Rh3CuZn2 (Cmmm)

The starting structure is a calculated one from the Alexandria database (agm005713170).

How was it computed?
We optimised the atoms and lattice with plane-wave r2SCAN, keeping the symmetry. We then ran the hybrid HSE06 on the result. For comparison we relaxed it with PBEsol.

Computing times, on virtual CPUs of a shared Intel Xeon server
Method | k-points | One run
r2SCAN | 7×7×5 | 2.4 min on 1 CPU
PBEsol | 7×7×5 | 1.9 min on 1 CPU
r2SCAN+SOC | 7×7×5 | 3 min on 2 CPUs
HSE06 | 7×7×5 | 94 s on 12 CPUs
HISS | 7×7×5 | 70 s on 12 CPUs
One run is the wall time to compute the 12-atom cell from scratch, at fixed geometry with those k-points, plus any analysis of its bands, orbitals and charges, which differs between methods.

HSE06 tends to make a metal's bands too wide and its moments too large, so a GGA is often nearer to measurement. The density of states is a broadened average over interpolated bands, and can be 20% or more from the value at the Fermi level itself.

What does the calculation predict?
Formation energy (eV/atom): r2SCAN gives −0.226, PBEsol gives −0.176
Volume per atom (Å³): r2SCAN gives 13.12, PBEsol gives 12.95
Bulk modulus (GPa): PBEsol gives 207
Density of states within 0.4 eV of E_F (states/eV per atom): r2SCAN gives 1.08, HSE06 gives 0.62, PBEsol gives 1.15
Shear modulus (GPa): PBEsol gives 72
Debye temperature from elasticity (K): PBEsol gives 369

It has no band gap in r2SCAN, and the states at the Fermi level are mainly Rh d. It has none in HSE06 or HISS either.

What is known of its stability?
At 0 K, PBEsol finds no imaginary vibration at the zone centre.

Where are the atoms?
The crystal is orthorhombic (Cmmm). Its primitive cell in fractional coordinates:
a, b, c = 6.658, 6.658, 5.918 Å; α, β, γ = 90°, 90°, 143.11°
Cu 0.8332 0.1668 0
Cu 0.1668 0.8332 0
Zn 0.5 0.5 0
Zn 0.5 0.5 0.5
Zn 0.8333 0.1667 0.5
Zn 0.1667 0.8333 0.5
Rh 0 0 0.2496
Rh 0 0 0.7504
Rh 0.6674 0.3326 0.2472
Rh 0.3326 0.6674 0.7528
Rh 0.3326 0.6674 0.2472
Rh 0.6674 0.3326 0.7528